Monoclinic GaB5N4P2 from first principles

GaB5N4P2 was built from AlB5N4P2 (Cm; itself made from BN by substitution) by replacing Al by Ga.

How was it computed?
Structure relaxed by PBE+D3(BJ) in the program VASP.

Computing times, on virtual CPUs of a shared server
Method | k-points | One run
PBE+D3(BJ) (VASP) | 11×11×11 | 4.7 min on 8 CPUs
One run is the wall time to compute the 12-atom cell from scratch, at fixed geometry with those k-points, plus any analysis of its bands, orbitals and charges, which differs between methods.

A machine-learned potential finds that this structure, once disturbed, distorts and gains at least 126 meV per atom. The formation energy's elemental references include orthorhombic P. In PBE+D3(BJ), the conduction edge lies off the points of symmetry and was only roughly located, which at times puts the electron mass 10% or more off.

Where are the atoms?
The crystal is monoclinic (Cm). Its primitive cell in POSCAR format:
GaB5N4P2
1.0
0 -2.8062 0
-7.3125 1.4031 0.2446
-2.1653 1.4031 -7.1729
B N Ga P
5 4 1 2
Direct
0.7485 0.2519 0.2451
0.0626 0.896 0.2292
0.2358 0.7338 0.7378
0.4574 0.606 0.3088
0.5903 0.4342 0.7463
0.3309 0.9299 0.732
0.6878 0.6349 0.7407
0.9932 0.6944 0.292
0.044 0.3407 0.7472
0.9128 0.0847 0.7409
0.5968 0.0476 0.146
0.3399 0.3458 0.334

Ga has 3 N at 1.82 to 1.89 Å.

What does the calculation predict?
Method | Band gap (eV) | Formation energy (eV/atom) | Volume per atom (Å³) | Harmonic-mean electron mass (m_e)
PBE+D3(BJ) | 0.73 | −0.316 | 12.39 | 0.842

In PBE+D3(BJ) the gap is indirect; the valence edge is mainly B p and P p; the conduction edge is mainly B p. The tight-binding model GFN1-xTB disagrees on the band gap, giving 0.06 eV.